Relaxed structures: Y10Ga3Bi3

One point defect at a time was put into Y10Ga3Bi3: Y vacancy (next to 2 Bi, 3 Ga and 10 Y); Ar interstitial. The perfect cell has 32 atoms. Its lattice was held, and the atoms relaxed.

A neutral Y vacancy (next to 2 Bi, 3 Ga and 10 Y) in Y10Ga3Bi3 (P-62m), 32-atom cell, relaxed in r2SCAN:
{"group": "Amm2", "cell": {"a": 13.172, "b": 15.304, "c": 8.836}, "sites": [["Bi", "4c", 0.2583, 0, 0.3974], ["Bi", "8f", 0.2477, 0.1992, 0.8], ["Ga", "2a", 0, 0, 0.629], ["Ga", "2b", 0.5, 0, 0.6074], ["Ga", "4d", 0, 0.2008, 0.1948], ["Ga", "4e", 0.5, 0.1966, 0.1967], ["Y", "2b", 0.5, 0, 0.2419], ["Y", "4c", 0.2481, 0, 0.7599], ["Y", "4d", 0, 0.123, 0.8876], ["Y", "4e", 0.5, 0.1191, 0.8798], ["Y", "8f", 0.1165, 0.1609, 0.494], ["Y", "8f", 0.2476, 0.1188, 0.1185], ["Y", "8f", 0.3827, 0.169, 0.5001]]}

A neutral Y vacancy (next to 2 Bi, 3 Ga and 10 Y) in Y10Ga3Bi3 (P-62m), 32-atom cell, relaxed in PBEsol:
{"group": "Amm2", "cell": {"a": 12.932, "b": 15.163, "c": 8.755}, "sites": [["Bi", "4c", 0.2594, 0, 0.6024], ["Bi", "8f", 0.2467, 0.1994, 0.2], ["Ga", "2a", 0, 0, 0.3705], ["Ga", "2b", 0.5, 0, 0.3948], ["Ga", "4d", 0, 0.2006, 0.8042], ["Ga", "4e", 0.5, 0.1968, 0.8029], ["Y", "2b", 0.5, 0, 0.7596], ["Y", "4c", 0.2493, 0, 0.2408], ["Y", "4d", 0, 0.1242, 0.1133], ["Y", "4e", 0.5, 0.1189, 0.1201], ["Y", "8f", 0.1177, 0.1601, 0.506], ["Y", "8f", 0.2487, 0.1191, 0.8811], ["Y", "8f", 0.3818, 0.1698, 0.4996]]}

A neutral Ar interstitial in Y10Ga3Bi3 (P-62m), 32-atom cell, relaxed in r2SCAN:
{"group": "P31m", "cell": {"a": 8.836, "c": 13.172}, "sites": [["Ar", "1a", 0, 0, 0.3726], ["Bi", "3c", 0, 0.39, 0.2524], ["Bi", "3c", 0, 0.3975, 0.752], ["Ga", "3c", 0, 0.6105, 0.0008], ["Ga", "3c", 0, 0.6141, 0.5043], ["Y", "2b", "1/3", "2/3", 0.1183], ["Y", "2b", "1/3", "2/3", 0.3816], ["Y", "2b", "1/3", "2/3", 0.6217], ["Y", "2b", "1/3", "2/3", 0.8824], ["Y", "3c", 0, 0.2423, 0.9976], ["Y", "3c", 0, 0.2618, 0.513], ["Y", "3c", 0, 0.7435, 0.2277], ["Y", "3c", 0, 0.7607, 0.7507]]}

A neutral Ar interstitial in Y10Ga3Bi3 (P-62m), 32-atom cell, relaxed in PBEsol:
{"group": "P31m", "cell": {"a": 8.755, "c": 12.932}, "sites": [["Ar", "1a", 0, 0, 0.373], ["Bi", "3c", 0, 0.3912, 0.2525], ["Bi", "3c", 0, 0.3985, 0.7522], ["Ga", "3c", 0, 0.609, 0.0009], ["Ga", "3c", 0, 0.613, 0.5037], ["Y", "2b", "1/3", "2/3", 0.1192], ["Y", "2b", "1/3", "2/3", 0.381], ["Y", "2b", "1/3", "2/3", 0.6218], ["Y", "2b", "1/3", "2/3", 0.8819], ["Y", "3c", 0, 0.241, 0.9978], ["Y", "3c", 0, 0.2606, 0.5116], ["Y", "3c", 0, 0.745, 0.2294], ["Y", "3c", 0, 0.7614, 0.7502]]}
